Relaxed structures: Y3Sb2Te

In Y3Sb2Te, every Y atom was replaced by La, Er or Bi. Each began in the structure of Y3Sb2Te, and the atoms and the lattice relaxed within its symmetry.

Y3Sb2Te (P-3m1), relaxed in PBEsol (our DFT code):
{"group": "P-3m1", "cell": {"a": 4.325, "c": 10.563}, "sites": [["Sb", "2d", "1/3", "2/3", 0.834], ["Te", "1b", 0, 0, 0.5], ["Y", "1a", 0, 0, 0], ["Y", "2d", "1/3", "2/3", 0.3246]]}

Y3Sb2Te (P-3m1), relaxed in TM (VASP):
{"group": "P-3m1", "cell": {"a": 4.345, "c": 10.616}, "sites": [["Sb", "2d", "1/3", "2/3", 0.8344], ["Te", "1b", 0, 0, 0.5], ["Y", "1a", 0, 0, 0], ["Y", "2d", "1/3", "2/3", 0.3235]]}

La3Sb2Te (P-3m1), relaxed in PBEsol (our DFT code):
{"group": "P-3m1", "cell": {"a": 4.558, "c": 11.115}, "sites": [["La", "1a", 0, 0, 0], ["La", "2d", "1/3", "2/3", 0.3275], ["Sb", "2d", "1/3", "2/3", 0.8326], ["Te", "1b", 0, 0, 0.5]]}

La3Sb2Te (P-3m1), relaxed in TM (VASP):
{"group": "P-3m1", "cell": {"a": 4.579, "c": 11.182}, "sites": [["La", "1a", 0, 0, 0], ["La", "2d", "1/3", "2/3", 0.326], ["Sb", "2d", "1/3", "2/3", 0.833], ["Te", "1b", 0, 0, 0.5]]}

Er3Sb2Te (P-3m1), spin-polarized, relaxed in HSE06 (our DFT code):
{"group": "P-3m1", "cell": {"a": 4.339, "c": 10.635}, "sites": [["Er", "1a", 0, 0, 0], ["Er", "2d", "1/3", "2/3", 0.3232], ["Sb", "2d", "1/3", "2/3", 0.8341], ["Te", "1b", 0, 0, 0.5]]}

Bi3Sb2Te (P-3m1), relaxed in LDA (VASP):
{"group": "P-3m1", "cell": {"a": 4.478, "c": 10.782}, "sites": [["Bi", "1a", 0, 0, 0], ["Bi", "2d", "1/3", "2/3", 0.325], ["Sb", "2d", "1/3", "2/3", 0.834], ["Te", "1b", 0, 0, 0.5]]}

Bi3Sb2Te (P-3m1), relaxed in TM (VASP):
{"group": "P-3m1", "cell": {"a": 4.554, "c": 10.499}, "sites": [["Bi", "1a", 0, 0, 0], ["Bi", "2d", "1/3", "2/3", 0.3228], ["Sb", "2d", "1/3", "2/3", 0.8346], ["Te", "1b", 0, 0, 0.5]]}

Bi3Sb2Te (P-3m1), relaxed in HSE06 (our DFT code):
{"group": "P-3m1", "cell": {"a": 4.474, "c": 11.088}, "sites": [["Bi", "1a", 0, 0, 0], ["Bi", "2d", "1/3", "2/3", 0.3231], ["Sb", "2d", "1/3", "2/3", 0.8338], ["Te", "1b", 0, 0, 0.5]]}

Er3Sb2Te (P-3m1), held on the lattice of Y3Sb2Te, spin-polarized, relaxed in PBEsol (our DFT code):
{"group": "P-3m1", "cell": {"a": 4.325, "c": 10.563}, "sites": [["Er", "1a", 0, 0, 0], ["Er", "2d", "1/3", "2/3", 0.3273], ["Sb", "2d", "1/3", "2/3", 0.8342], ["Te", "1b", 0, 0, 0.5]]}
